Relaxed structures: W2MoAl

In W2MoAl, one Al atom in 8 was replaced by Zn, Cd or In. All runs used one cell of 32 atoms, in which the atoms and the lattice relaxed.

W2MoAl (P42/mmc), relaxed in PBEsol:
{"group": "P4_2/mmc", "cell": {"a": 4.966, "c": 4.898}, "sites": [["Al", "2c", 0, 0.5, 0], ["Mo", "2f", 0.5, 0.5, 0.25], ["W", "4j", 0, 0.2496, 0.5]]}

W2MoAl (P42/mmc), relaxed in HSE06:
{"group": "P4_2/mmc", "cell": {"a": 4.973, "c": 4.9}, "sites": [["Al", "2c", 0, 0.5, 0], ["Mo", "2f", 0.5, 0.5, 0.25], ["W", "4j", 0, 0.2497, 0.5]]}

W2MoAl (P42/mmc), relaxed in HISS:
{"group": "P4_2/mmc", "cell": {"a": 4.959, "c": 4.889}, "sites": [["Al", "2c", 0, 0.5, 0], ["Mo", "2f", 0.5, 0.5, 0.25], ["W", "4j", 0, 0.2498, 0.5]]}

Zn substituting for Al in W2MoAl (P42/mmc), 1 in 8, relaxed in r2SCAN:
{"group": "Immm", "cell": {"a": 9.829, "b": 9.965, "c": 9.97}, "sites": [["Al", "2b", 0, 0.5, 0.5], ["Al", "2c", 0, 0, 0.5], ["Al", "2d", 0, 0.5, 0], ["Al", "8k", 0.25, 0.25, 0.25], ["Mo", "8m", 0.1249, 0, 0.2498], ["Mo", "8m", 0.125, 0.5, 0.2497], ["W", "8l", 0, 0.2494, 0.1248], ["W", "8l", 0, 0.2503, 0.3752], ["W", "8n", 0.2495, 0.1252, 0], ["W", "8n", 0.2497, 0.1251, 0.5], ["Zn", "2a", 0, 0, 0]]}

Zn substituting for Al in W2MoAl (P42/mmc), 1 in 8, relaxed in PBEsol:
{"group": "Immm", "cell": {"a": 9.788, "b": 9.924, "c": 9.929}, "sites": [["Al", "2b", 0, 0.5, 0.5], ["Al", "2c", 0, 0, 0.5], ["Al", "2d", 0, 0.5, 0], ["Al", "8k", 0.25, 0.25, 0.25], ["Mo", "8m", 0.1249, 0, 0.2497], ["Mo", "8m", 0.125, 0.5, 0.2498], ["W", "8l", 0, 0.2493, 0.1248], ["W", "8l", 0, 0.2503, 0.3752], ["W", "8n", 0.2494, 0.1251, 0], ["W", "8n", 0.2498, 0.1251, 0.5], ["Zn", "2a", 0, 0, 0]]}

Zn substituting for Al in W2MoAl (P42/mmc), 1 in 8, relaxed in HSE06:
{"group": "Immm", "cell": {"a": 9.79, "b": 9.942, "c": 9.947}, "sites": [["Al", "2b", 0, 0.5, 0.5], ["Al", "2c", 0, 0, 0.5], ["Al", "2d", 0, 0.5, 0], ["Al", "8k", 0.25, 0.25, 0.25], ["Mo", "8m", 0.1249, 0, 0.2499], ["Mo", "8m", 0.125, 0.5, 0.2497], ["W", "8l", 0, 0.2495, 0.1249], ["W", "8l", 0, 0.2504, 0.3751], ["W", "8n", 0.2497, 0.1252, 0], ["W", "8n", 0.2498, 0.125, 0.5], ["Zn", "2a", 0, 0, 0]]}

Zn substituting for Al in W2MoAl (P42/mmc), 1 in 8, relaxed in HISS:
{"group": "Immm", "cell": {"a": 9.763, "b": 9.915, "c": 9.92}, "sites": [["Al", "2b", 0, 0.5, 0.5], ["Al", "2c", 0, 0, 0.5], ["Al", "2d", 0, 0.5, 0], ["Al", "8k", 0.25, 0.25, 0.25], ["Mo", "8m", 0.1249, 0, 0.2498], ["Mo", "8m", 0.125, 0.5, 0.2497], ["W", "8l", 0, 0.2495, 0.125], ["W", "8l", 0, 0.2504, 0.375], ["W", "8n", 0.2496, 0.1252, 0], ["W", "8n", 0.2498, 0.125, 0.5], ["Zn", "2a", 0, 0, 0]]}

Cd substituting for Al in W2MoAl (P42/mmc), 1 in 8, relaxed in r2SCAN:
{"group": "Immm", "cell": {"a": 9.866, "b": 10.001, "c": 10.001}, "sites": [["Al", "2b", 0, 0.5, 0.5], ["Al", "2c", 0, 0, 0.5], ["Al", "2d", 0, 0.5, 0], ["Al", "8k", 0.25, 0.25, 0.25], ["Cd", "2a", 0, 0, 0], ["Mo", "8m", 0.1249, 0.5, 0.2495], ["Mo", "8m", 0.1258, 0, 0.2541], ["W", "8l", 0, 0.2505, 0.3753], ["W", "8l", 0, 0.2538, 0.1255], ["W", "8n", 0.2458, 0.3739, 0.5], ["W", "8n", 0.2497, 0.1249, 0.5]]}

Cd substituting for Al in W2MoAl (P42/mmc), 1 in 8, relaxed in PBEsol:
{"group": "Immm", "cell": {"a": 9.823, "b": 9.959, "c": 9.96}, "sites": [["Al", "2b", 0, 0.5, 0.5], ["Al", "2c", 0, 0, 0.5], ["Al", "2d", 0, 0.5, 0], ["Al", "8k", 0.25, 0.25, 0.25], ["Cd", "2a", 0, 0, 0], ["Mo", "8m", 0.1249, 0.5, 0.2495], ["Mo", "8m", 0.1258, 0, 0.2541], ["W", "8l", 0, 0.2504, 0.3753], ["W", "8l", 0, 0.2537, 0.1255], ["W", "8n", 0.2459, 0.374, 0.5], ["W", "8n", 0.2497, 0.1249, 0.5]]}

Cd substituting for Al in W2MoAl (P42/mmc), 1 in 8, relaxed in HSE06:
{"group": "Immm", "cell": {"a": 9.827, "b": 9.975, "c": 9.976}, "sites": [["Al", "2b", 0, 0.5, 0.5], ["Al", "2c", 0, 0, 0.5], ["Al", "2d", 0, 0.5, 0], ["Al", "8k", 0.25, 0.25, 0.25], ["Cd", "2a", 0, 0, 0], ["Mo", "8m", 0.1249, 0.5, 0.2494], ["Mo", "8m", 0.1258, 0, 0.2541], ["W", "8l", 0, 0.2505, 0.3752], ["W", "8l", 0, 0.2538, 0.1256], ["W", "8n", 0.2458, 0.3739, 0.5], ["W", "8n", 0.2497, 0.1247, 0.5]]}

Cd substituting for Al in W2MoAl (P42/mmc), 1 in 8, relaxed in HISS:
{"group": "Immm", "cell": {"a": 9.8, "b": 9.948, "c": 9.949}, "sites": [["Al", "2b", 0, 0.5, 0.5], ["Al", "2c", 0, 0, 0.5], ["Al", "2d", 0, 0.5, 0], ["Al", "8k", 0.25, 0.25, 0.25], ["Cd", "2a", 0, 0, 0], ["Mo", "8m", 0.1249, 0.5, 0.2495], ["Mo", "8m", 0.1258, 0, 0.2541], ["W", "8l", 0, 0.2505, 0.3752], ["W", "8l", 0, 0.2537, 0.1257], ["W", "8n", 0.2459, 0.3739, 0.5], ["W", "8n", 0.2497, 0.1247, 0.5]]}

In substituting for Al in W2MoAl (P42/mmc), 1 in 8, relaxed in r2SCAN:
{"group": "Immm", "cell": {"a": 9.875, "b": 10.006, "c": 10.01}, "sites": [["Al", "2b", 0, 0.5, 0.5], ["Al", "2c", 0, 0, 0.5], ["Al", "2d", 0, 0.5, 0], ["Al", "8k", 0.25, 0.25, 0.25], ["In", "2a", 0, 0, 0], ["Mo", "8n", 0.1248, 0.2494, 0.5], ["Mo", "8n", 0.1261, 0.2548, 0], ["W", "8l", 0, 0.1257, 0.2547], ["W", "8l", 0, 0.3755, 0.2504], ["W", "8m", 0.245, 0.5, 0.3736], ["W", "8m", 0.2497, 0.5, 0.1249]]}

In substituting for Al in W2MoAl (P42/mmc), 1 in 8, relaxed in PBEsol:
{"group": "Immm", "cell": {"a": 9.83, "b": 9.965, "c": 9.969}, "sites": [["Al", "2b", 0, 0.5, 0.5], ["Al", "2c", 0, 0, 0.5], ["Al", "2d", 0, 0.5, 0], ["Al", "8k", 0.25, 0.25, 0.25], ["In", "2a", 0, 0, 0], ["Mo", "8n", 0.1248, 0.2494, 0.5], ["Mo", "8n", 0.1261, 0.2547, 0], ["W", "8l", 0, 0.1256, 0.2547], ["W", "8l", 0, 0.3754, 0.2504], ["W", "8m", 0.2451, 0.5, 0.3737], ["W", "8m", 0.2497, 0.5, 0.1249]]}

In substituting for Al in W2MoAl (P42/mmc), 1 in 8, relaxed in HSE06:
{"group": "Immm", "cell": {"a": 9.841, "b": 9.977, "c": 9.981}, "sites": [["Al", "2b", 0, 0.5, 0.5], ["Al", "2c", 0, 0, 0.5], ["Al", "2d", 0, 0.5, 0], ["Al", "8k", 0.25, 0.25, 0.25], ["In", "2a", 0, 0, 0], ["Mo", "8n", 0.1247, 0.2494, 0.5], ["Mo", "8n", 0.1261, 0.2548, 0], ["W", "8l", 0, 0.1257, 0.2547], ["W", "8l", 0, 0.3754, 0.2505], ["W", "8m", 0.245, 0.5, 0.3737], ["W", "8m", 0.2496, 0.5, 0.1247]]}

In substituting for Al in W2MoAl (P42/mmc), 1 in 8, relaxed in HISS:
{"group": "Immm", "cell": {"a": 9.816, "b": 9.948, "c": 9.952}, "sites": [["Al", "2b", 0, 0.5, 0.5], ["Al", "2c", 0, 0, 0.5], ["Al", "2d", 0, 0.5, 0], ["Al", "8k", 0.25, 0.25, 0.25], ["In", "2a", 0, 0, 0], ["Mo", "8n", 0.1247, 0.2494, 0.5], ["Mo", "8n", 0.1261, 0.2546, 0], ["W", "8l", 0, 0.1258, 0.2545], ["W", "8l", 0, 0.3754, 0.2505], ["W", "8m", 0.2452, 0.5, 0.3738], ["W", "8m", 0.2497, 0.5, 0.1247]]}
